Relaxed structures: InGa6P7

One point defect at a time was put into InGa6P7: P vacancy (site 3 of 4); P vacancy (site 4 of 4); P interstitial. The perfect cell has 28 atoms. Its lattice was held, and the atoms relaxed.

InGa6P7 (Imm2), relaxed in r2SCAN:
{"group": "Imm2", "cell": {"a": 3.895, "b": 27.325, "c": 5.517}, "sites": [["Ga", "4d", 0, 0.1457, 0.001], ["Ga", "4d", 0, 0.2857, 0.0019], ["Ga", "4d", 0, 0.4255, 0.9989], ["In", "2a", 0, 0, 0.9998], ["P", "2b", 0, 0.5, 0.2147], ["P", "4d", 0, 0.0768, 0.2569], ["P", "4d", 0, 0.2155, 0.2542], ["P", "4d", 0, 0.3558, 0.255]]}

InGa6P7 (Imm2), relaxed in r2SCAN+D3(BJ)-ATM:
{"group": "Imm2", "cell": {"a": 3.881, "b": 27.231, "c": 5.497}, "sites": [["Ga", "4d", 0, 0.1458, 0.0009], ["Ga", "4d", 0, 0.2857, 0.0018], ["Ga", "4d", 0, 0.4255, 0.9989], ["In", "2a", 0, 0, 0.0001], ["P", "2b", 0, 0.5, 0.2146], ["P", "4d", 0, 0.0769, 0.2569], ["P", "4d", 0, 0.2156, 0.2542], ["P", "4d", 0, 0.3558, 0.255]]}

A neutral P vacancy (site 3 of 4) in InGa6P7 (Imm2), 28-atom cell, relaxed in r2SCAN:
27
Lattice="3.8953 0 -5.5168 3.8953 0 5.5168 -1.9477 -13.6627 -2.7584" pbc="T T T"
P 1.948 -11.625 -6.93
Ga 3.893 -3.983 -5.496
P 0.174 -13.63 -4.189
P 3.712 -13.628 -4.185
P 3.953 -9.868 -4.247
P 3.902 -5.936 -4.136
P 3.896 -2.097 -4.09
Ga 1.955 -9.637 -3.011
Ga 1.957 -5.875 -2.756
Ga 5.836 -5.848 -2.74
Ga 1.981 -1.996 -2.694
Ga 5.807 -1.986 -2.69
In 1.942 -13.076 -2.197
P 1.952 -7.879 -1.399
P 5.841 -7.809 -1.402
P 1.962 -3.956 -1.325
P 5.828 -3.931 -1.325
Ga 0.025 -11.841 -0.168
Ga 3.872 -11.827 -0.163
Ga -0.01 -7.859 -0.026
Ga 3.908 -7.815 -0.013
Ga 3.897 -3.859 0.072
P 3.844 -9.841 1.276
P 3.891 -5.867 1.399
P 3.893 -1.919 1.507
Ga 1.947 -9.739 2.724
In 3.891 -0.048 5.41

A neutral P vacancy (site 3 of 4) in InGa6P7 (Imm2), 28-atom cell, relaxed in PBEsol:
27
Lattice="3.8853 0 -5.5005 3.8853 0 5.5005 -1.9426 -13.6238 -2.7503" pbc="T T T"
P 1.942 -11.595 -6.913
Ga 3.882 -3.974 -5.483
P 0.184 -13.585 -4.176
P 3.69 -13.584 -4.171
P 3.94 -9.848 -4.232
P 3.891 -5.922 -4.124
P 3.886 -2.085 -4.084
Ga 1.952 -9.699 -2.952
Ga 1.952 -5.875 -2.745
Ga 5.82 -5.831 -2.733
Ga 1.976 -1.987 -2.69
Ga 5.792 -1.972 -2.687
In 1.936 -12.998 -2.199
P 1.948 -7.877 -1.392
P 5.826 -7.788 -1.399
P 1.957 -3.947 -1.326
P 5.813 -3.914 -1.326
Ga 0.033 -11.798 -0.168
Ga 3.853 -11.779 -0.162
Ga -0.011 -7.844 -0.023
Ga 3.9 -7.793 -0.008
Ga 3.887 -3.834 0.07
P 3.839 -9.817 1.276
P 3.882 -5.842 1.394
P 3.883 -1.881 1.493
Ga 1.943 -9.711 2.708
In 3.88 -0.045 5.385

A neutral P vacancy (site 3 of 4) in InGa6P7 (Imm2), 28-atom cell, relaxed in r2SCAN+D3(BJ)-ATM:
27
Lattice="3.8814 0 -5.4975 3.8814 0 5.4975 -1.9407 -13.6154 -2.7487" pbc="T T T"
P 1.94 -11.584 -6.907
Ga 3.879 -3.972 -5.479
P 0.175 -13.579 -4.177
P 3.694 -13.577 -4.172
P 3.938 -9.837 -4.23
P 3.888 -5.919 -4.122
P 3.882 -2.091 -4.078
Ga 1.95 -9.653 -2.972
Ga 1.95 -5.864 -2.745
Ga 5.815 -5.828 -2.732
Ga 1.973 -1.988 -2.687
Ga 5.786 -1.975 -2.683
In 1.933 -13.002 -2.192
P 1.946 -7.864 -1.393
P 5.821 -7.782 -1.398
P 1.955 -3.945 -1.323
P 5.807 -3.915 -1.323
Ga 0.027 -11.794 -0.168
Ga 3.856 -11.776 -0.161
Ga -0.01 -7.836 -0.025
Ga 3.896 -7.787 -0.011
Ga 3.883 -3.837 0.071
P 3.834 -9.808 1.275
P 3.878 -5.842 1.393
P 3.879 -1.895 1.495
Ga 1.941 -9.705 2.71
In 3.876 -0.048 5.39

A neutral P vacancy (site 4 of 4) in InGa6P7 (Imm2), 28-atom cell, relaxed in r2SCAN:
27
Lattice="3.8953 0 -5.5168 3.8953 0 5.5168 -1.9477 -13.6627 -2.7584" pbc="T T T"
P 1.916 -11.675 -6.879
Ga 3.896 -7.806 -5.472
Ga 3.911 -3.945 -5.461
P 3.897 -9.748 -4.069
P 3.894 -5.876 -4.079
P 3.864 -1.987 -4.121
Ga 1.934 -9.716 -2.703
Ga 5.859 -9.718 -2.702
Ga 1.947 -5.852 -2.703
Ga 5.844 -5.857 -2.713
Ga 1.949 -1.994 -2.734
P 1.945 0 -1.471
P 1.981 -11.67 -1.359
P 1.95 -7.788 -1.322
P 5.842 -7.787 -1.321
P 1.949 -3.918 -1.325
P 5.844 -3.915 -1.31
In 4.252 0 -0.281
In 7.418 0 -0.294
Ga 0 -11.57 -0.083
Ga 3.897 -11.669 0.025
Ga 3.895 -7.811 0.055
Ga 3.882 -3.946 0.056
P 3.897 -9.745 1.433
P 3.898 -5.875 1.436
P 3.928 -1.992 1.399
Ga 1.948 -2.093 2.675

A neutral P vacancy (site 4 of 4) in InGa6P7 (Imm2), 28-atom cell, relaxed in PBEsol:
27
Lattice="3.8853 0 -5.5005 3.8853 0 5.5005 -1.9426 -13.6238 -2.7503" pbc="T T T"
P 1.912 -11.656 -6.862
Ga 3.886 -7.798 -5.453
Ga 3.902 -3.93 -5.443
P 3.886 -9.743 -4.057
P 3.884 -5.862 -4.067
P 3.854 -1.968 -4.112
Ga 1.928 -9.699 -2.693
Ga 5.845 -9.694 -2.693
Ga 1.941 -5.836 -2.695
Ga 5.829 -5.826 -2.702
Ga 1.943 -1.985 -2.732
P 1.941 0 -1.464
P 1.974 -11.657 -1.361
P 1.944 -7.771 -1.319
P 5.826 -7.762 -1.317
P 1.943 -3.903 -1.324
P 5.829 -3.88 -1.307
In 4.251 0 -0.299
In 7.4 0 -0.302
Ga 0 -11.601 -0.056
Ga 3.886 -11.639 0.018
Ga 3.884 -7.788 0.055
Ga 3.87 -3.925 0.057
P 3.886 -9.721 1.426
P 3.887 -5.853 1.431
P 3.917 -1.967 1.39
Ga 1.943 -2.023 2.694

A neutral P vacancy (site 4 of 4) in InGa6P7 (Imm2), 28-atom cell, relaxed in r2SCAN+D3(BJ)-ATM:
27
Lattice="3.8814 0 -5.4975 3.8814 0 5.4975 -1.9407 -13.6154 -2.7487" pbc="T T T"
P 1.912 -11.642 -6.856
Ga 3.883 -7.784 -5.451
Ga 3.898 -3.929 -5.441
P 3.883 -9.723 -4.055
P 3.88 -5.856 -4.065
P 3.852 -1.974 -4.107
Ga 1.927 -9.687 -2.692
Ga 5.839 -9.686 -2.692
Ga 1.94 -5.832 -2.694
Ga 5.823 -5.832 -2.702
Ga 1.942 -1.986 -2.729
P 1.938 0 -1.468
P 1.971 -11.639 -1.356
P 1.943 -7.763 -1.318
P 5.821 -7.759 -1.316
P 1.942 -3.904 -1.322
P 5.823 -3.892 -1.306
In 4.24 0 -0.292
In 7.389 0 -0.303
Ga 0 -11.562 -0.065
Ga 3.883 -11.629 0.02
Ga 3.88 -7.783 0.055
Ga 3.867 -3.928 0.056
P 3.883 -9.712 1.427
P 3.884 -5.852 1.43
P 3.911 -1.977 1.393
Ga 1.941 -2.053 2.684

A neutral P interstitial in InGa6P7 (Imm2), 28-atom cell, relaxed in r2SCAN:
29
Lattice="3.8953 0 -5.5168 3.8953 0 5.5168 -1.9477 -13.6627 -2.7584" pbc="T T T"
P 2.076 -11.614 -7.094
Ga 3.758 -11.607 -5.522
Ga 3.789 -7.763 -5.511
P 4.081 -13.647 -4.392
P 3.98 -2.068 -4.211
P 3.746 -9.683 -4.134
P 3.853 -5.865 -4.13
Ga 1.78 -9.561 -2.869
Ga 1.91 -5.875 -2.782
Ga 5.63 -9.559 -2.684
Ga 5.78 -5.793 -2.745
Ga 2.145 -2.258 -2.73
In 2.563 -13.617 -2.365
P 1.722 -11.337 -1.378
P 1.807 -7.741 -1.399
P 2.586 -0.431 -1.362
P 5.711 -7.677 -1.311
P 2.008 -4.077 -1.315
P 5.848 -3.898 -1.349
Ga 4.346 -12.67 -0.389
In 0.378 -0.001 -0.308
Ga 3.741 -7.61 -0.049
Ga 0.032 -3.971 -0.03
Ga 3.934 -3.927 0.037
P 2.83 -11.246 0.516
P 3.629 -9.432 1.4
P 3.838 -5.807 1.431
P 4.019 -2.142 1.549
Ga 1.969 -2.026 2.713

A neutral P interstitial in InGa6P7 (Imm2), 28-atom cell, relaxed in PBEsol:
29
Lattice="3.8853 0 -5.5005 3.8853 0 5.5005 -1.9426 -13.6238 -2.7503" pbc="T T T"
P 2.069 -11.579 -7.087
Ga 3.748 -11.577 -5.512
Ga 3.782 -7.739 -5.498
P 4.073 -13.606 -4.376
P 3.945 -2.04 -4.206
P 3.753 -9.657 -4.132
P 3.84 -5.843 -4.12
In -1.549 -13.621 -3.07
Ga 1.788 -9.54 -2.869
Ga 1.903 -5.864 -2.776
Ga 5.625 -9.522 -2.681
Ga 5.76 -5.77 -2.739
Ga 2.12 -2.253 -2.72
In 2.585 -13.578 -2.338
P 1.731 -11.318 -1.379
P 1.804 -7.727 -1.396
P 5.699 -7.648 -1.308
P 1.995 -4.071 -1.307
P 5.824 -3.88 -1.347
P 2.613 -0.444 -1.341
Ga 4.341 -12.644 -0.38
Ga 3.731 -7.589 -0.052
Ga 0.022 -3.951 -0.031
Ga 3.918 -3.912 0.036
P 2.799 -11.233 0.544
P 3.634 -9.412 1.395
P 3.824 -5.79 1.428
P 3.99 -2.131 1.548
Ga 1.938 -2.014 2.703

A neutral P interstitial in InGa6P7 (Imm2), 28-atom cell, relaxed in r2SCAN+D3(BJ)-ATM:
29
Lattice="3.8814 0 -5.4975 3.8814 0 5.4975 -1.9407 -13.6154 -2.7487" pbc="T T T"
P 2.067 -11.57 -7.071
Ga 3.744 -11.567 -5.502
Ga 3.775 -7.736 -5.494
P 4.069 -13.599 -4.377
P 3.962 -2.057 -4.2
P 3.734 -9.649 -4.121
P 3.839 -5.844 -4.116
In -1.558 -13.612 -3.058
Ga 1.773 -9.531 -2.863
Ga 1.902 -5.857 -2.774
Ga 5.608 -9.522 -2.674
Ga 5.757 -5.771 -2.735
Ga 2.136 -2.252 -2.72
In 2.561 -13.57 -2.352
P 1.717 -11.301 -1.377
P 1.799 -7.718 -1.395
P 2.587 -0.435 -1.351
P 5.689 -7.648 -1.306
P 2 -4.066 -1.309
P 5.824 -3.883 -1.344
Ga 4.336 -12.631 -0.384
Ga 3.725 -7.583 -0.05
Ga 0.029 -3.956 -0.032
Ga 3.919 -3.912 0.038
P 2.82 -11.21 0.516
P 3.617 -9.4 1.395
P 3.822 -5.787 1.427
P 4.002 -2.135 1.547
Ga 1.957 -2.017 2.704
